Relaxed structures: In2SbTe

In In2SbTe, every Te atom was replaced by S or Se. Each began in the structure of In2SbTe, and the atoms and the lattice relaxed within its symmetry.

In2SbTe (P4/mmm), relaxed in WC (Quantum ESPRESSO):
{"group": "P4/mmm", "cell": {"a": 4.311, "c": 6.076}, "sites": [["In", "1a", 0, 0, 0], ["In", "1d", 0.5, 0.5, 0.5], ["Sb", "1b", 0, 0, 0.5], ["Te", "1c", 0.5, 0.5, 0]]}

In2SbTe (P4/mmm), relaxed in HISS (our DFT code):
{"group": "P4/mmm", "cell": {"a": 4.329, "c": 6.068}, "sites": [["In", "1a", 0, 0, 0], ["In", "1d", 0.5, 0.5, 0.5], ["Sb", "1b", 0, 0, 0.5], ["Te", "1c", 0.5, 0.5, 0]]}

In2SbS (P4/mmm), unstable to distortion according to a learned potential, relaxed in PBEsol (VASP):
{"group": "P4/mmm", "cell": {"a": 4.137, "c": 5.774}, "sites": [["In", "1a", 0, 0, 0], ["In", "1d", 0.5, 0.5, 0.5], ["S", "1c", 0.5, 0.5, 0], ["Sb", "1b", 0, 0, 0.5]]}

In2SbS (P4/mmm), unstable to distortion according to a learned potential, relaxed in TM (VASP):
{"group": "P4/mmm", "cell": {"a": 4.129, "c": 5.773}, "sites": [["In", "1a", 0, 0, 0], ["In", "1d", 0.5, 0.5, 0.5], ["S", "1c", 0.5, 0.5, 0], ["Sb", "1b", 0, 0, 0.5]]}

In2SbS (P4/mmm), unstable to distortion according to a learned potential, relaxed in HISS (our DFT code) (doubtful: the k-mesh, or the interpolation on it, may be too coarse):
{"group": "P4/mmm", "cell": {"a": 4.115, "c": 5.865}, "sites": [["In", "1a", 0, 0, 0], ["In", "1d", 0.5, 0.5, 0.5], ["S", "1c", 0.5, 0.5, 0], ["Sb", "1b", 0, 0, 0.5]]}

In2SbS (P4/mmm), unstable to distortion according to a learned potential, relaxed in HSE06 (our DFT code) (doubtful: the k-mesh, or the interpolation on it, may be too coarse):
{"group": "P4/mmm", "cell": {"a": 4.131, "c": 5.903}, "sites": [["In", "1a", 0, 0, 0], ["In", "1d", 0.5, 0.5, 0.5], ["S", "1c", 0.5, 0.5, 0], ["Sb", "1b", 0, 0, 0.5]]}

In2SbSe (P4/mmm), relaxed in WC (Quantum ESPRESSO):
{"group": "P4/mmm", "cell": {"a": 4.199, "c": 5.875}, "sites": [["In", "1a", 0, 0, 0], ["In", "1d", 0.5, 0.5, 0.5], ["Sb", "1b", 0, 0, 0.5], ["Se", "1c", 0.5, 0.5, 0]]}

In2SbSe (P4/mmm), relaxed in TM (VASP):
{"group": "P4/mmm", "cell": {"a": 4.192, "c": 5.867}, "sites": [["In", "1a", 0, 0, 0], ["In", "1d", 0.5, 0.5, 0.5], ["Sb", "1b", 0, 0, 0.5], ["Se", "1c", 0.5, 0.5, 0]]}

In2SbSe (P4/mmm), relaxed in HISS (our DFT code) (doubtful: the k-mesh, or the interpolation on it, may be too coarse):
{"group": "P4/mmm", "cell": {"a": 4.189, "c": 5.937}, "sites": [["In", "1a", 0, 0, 0], ["In", "1d", 0.5, 0.5, 0.5], ["Sb", "1b", 0, 0, 0.5], ["Se", "1c", 0.5, 0.5, 0]]}

In2SbSe (P4/mmm), held on the lattice of In2SbTe, relaxed in r2SCAN (our DFT code):
{"group": "P4/mmm", "cell": {"a": 4.353, "c": 6.127}, "sites": [["In", "1a", 0, 0, 0], ["In", "1d", 0.5, 0.5, 0.5], ["Sb", "1b", 0, 0, 0.5], ["Se", "1c", 0.5, 0.5, 0]]}

In2SbSe (P4/mmm), held on the lattice of In2SbTe, relaxed in PBEsol (VASP):
{"group": "P4/mmm", "cell": {"a": 4.311, "c": 6.074}, "sites": [["In", "1a", 0, 0, 0], ["In", "1d", 0.5, 0.5, 0.5], ["Sb", "1b", 0, 0, 0.5], ["Se", "1c", 0.5, 0.5, 0]]}

In2SbSe (P4/mmm), held on the lattice of In2SbTe, relaxed in TM (VASP):
{"group": "P4/mmm", "cell": {"a": 4.297, "c": 6.051}, "sites": [["In", "1a", 0, 0, 0], ["In", "1d", 0.5, 0.5, 0.5], ["Sb", "1b", 0, 0, 0.5], ["Se", "1c", 0.5, 0.5, 0]]}

In2SbSe (P4/mmm), held on the lattice of In2SbTe, relaxed in HISS (our DFT code):
{"group": "P4/mmm", "cell": {"a": 4.328, "c": 6.071}, "sites": [["In", "1a", 0, 0, 0], ["In", "1d", 0.5, 0.5, 0.5], ["Sb", "1b", 0, 0, 0.5], ["Se", "1c", 0.5, 0.5, 0]]}

In2SbSe (P4/mmm), held on the lattice of In2SbTe, relaxed in HSE06 (our DFT code):
{"group": "P4/mmm", "cell": {"a": 4.344, "c": 6.095}, "sites": [["In", "1a", 0, 0, 0], ["In", "1d", 0.5, 0.5, 0.5], ["Sb", "1b", 0, 0, 0.5], ["Se", "1c", 0.5, 0.5, 0]]}
